Relaxed structures: SiO2

A uniaxial stress strained SiO2 along [010]. Positive strain is tensile. The atoms and the rest of the lattice relaxed, so that the only stress is the imposed one.

SiO2 (Cc), +1% uniaxial strain along [010], relaxed in PBE (VASP):
{"group": "Cc", "cell": {"a": 5.106, "b": 8.887, "c": 8.446, "beta": 90.99}, "sites": [["O", "4a", 0.2213, 0.32, 0.7188], ["O", "4a", 0.2216, 0.2447, 0.262], ["O", "4a", 0.3725, 0.0373, 0.695], ["O", "4a", 0.3792, 0.1721, 0.9756], ["Si", "4a", 0.4232, 0.1404, 0.1629], ["Si", "4a", 0.4249, 0.1947, 0.788]]}

SiO2 (Cc), +2% uniaxial strain along [010], relaxed in PBE (VASP):
{"group": "Cc", "cell": {"a": 5.087, "b": 8.975, "c": 8.478, "beta": 90.47}, "sites": [["O", "4a", 0.2242, 0.2604, 0.2597], ["O", "4a", 0.2242, 0.3025, 0.708], ["O", "4a", 0.3701, 0.1734, 0.9756], ["O", "4a", 0.3762, 0.0208, 0.7081], ["Si", "4a", 0.4235, 0.1526, 0.163], ["Si", "4a", 0.4246, 0.1828, 0.788]]}

SiO2 (Cc), +3% uniaxial strain along [010], relaxed in PBE (VASP):
{"group": "Cc", "cell": {"a": 5.082, "b": 9.063, "c": 8.468, "beta": 90.1}, "sites": [["O", "4a", 0.2237, 0.2714, 0.2577], ["O", "4a", 0.2238, 0.2846, 0.6983], ["O", "4a", 0.3623, 0.1734, 0.9755], ["O", "4a", 0.3853, 0.0065, 0.7199], ["Si", "4a", 0.4237, 0.1629, 0.1631], ["Si", "4a", 0.4241, 0.1723, 0.7878]]}

SiO2 (Cc), +3% uniaxial strain along [010], other dimensions held, relaxed in PBE (VASP):
{"group": "Cc", "cell": {"a": 5.117, "b": 9.063, "c": 8.429, "beta": 91.37}, "sites": [["O", "4a", 0.2194, 0.251, 0.262], ["O", "4a", 0.2198, 0.3019, 0.7088], ["O", "4a", 0.3683, 0.1719, 0.9752], ["O", "4a", 0.3874, 0.0247, 0.7049], ["Si", "4a", 0.4222, 0.1491, 0.1637], ["Si", "4a", 0.4257, 0.1853, 0.7876]]}
